Computed properties of SnGeSi6O16 (C2)

SnGeSi6O16 was derived from GeSi3O8 (C2; itself made from SiO2 by substitution) by replacing 50% of the Ge by Sn in an ordered pattern.

We optimised the atoms and lattice with plane-wave PBEsol in VASP, keeping the symmetry. We then ran the hybrid HSE06@PBE (GPAW) on the result. For comparison we relaxed it with the machine-learned potential SevenNet-0.

Computing times, on virtual CPUs of a shared server
Method | k-points | One run
PBEsol (VASP) | 3×3×3 | not given
r2SCAN (VASP) | 3×3×3 | not given
HSE06@PBE (GPAW) | 2×2×2 | 4.5 min on 6 CPUs
SevenNet-0 | n/a | under 1 s on 1 CPU
One run is the wall time to compute the 24-atom cell from scratch, at fixed geometry with those k-points, plus any analysis of its bands, orbitals and charges, which differs between methods.

data_SnGeSi6O16
_symmetry_space_group_name_H-M 'C2'
_symmetry_Int_Tables_number 5
_cell_length_a 15.935
_cell_length_b 7.174
_cell_length_c 7.194
_cell_angle_alpha 90
_cell_angle_beta 116.51
_cell_angle_gamma 90
loop_
_atom_site_label
_atom_site_fract_x
_atom_site_fract_y
_atom_site_fract_z
O1 0.3878 0.0932 0.3287
O2 0.1017 0.0704 0.142
O3 0.3381 0.4472 0.2423
O4 0.1683 0.4128 0.2305
O5 0.2114 0.1706 0.5328
O6 0.2082 0.7059 0.0636
O7 0.0329 0.2942 0.3256
O8 0.4733 0.3008 0.1647
Si1 0.1289 0.2386 0.312
Si2 0.3719 0.2623 0.165
Si3 0.2493 0.0559 0.7488
Sn1 0 0.4537 0.5
Ge1 0 0.9425 0

At 0 K, SevenNet-0 finds no imaginary vibration at the zone centre.

Method | Band gap (eV) | Formation energy (eV/atom) | Volume per atom (Å³) | Bulk modulus (GPa)
PBEsol | 3.93 | −2.537 | 15.33 | n/a
HSE06@PBE | 5.88 | n/a | n/a | n/a
SevenNet-0 | n/a | −2.503 | 16.03 | 14

In PBEsol the gap is direct in this ordered cell; the valence edge is mainly O p; the conduction edge is mainly O p and Sn s.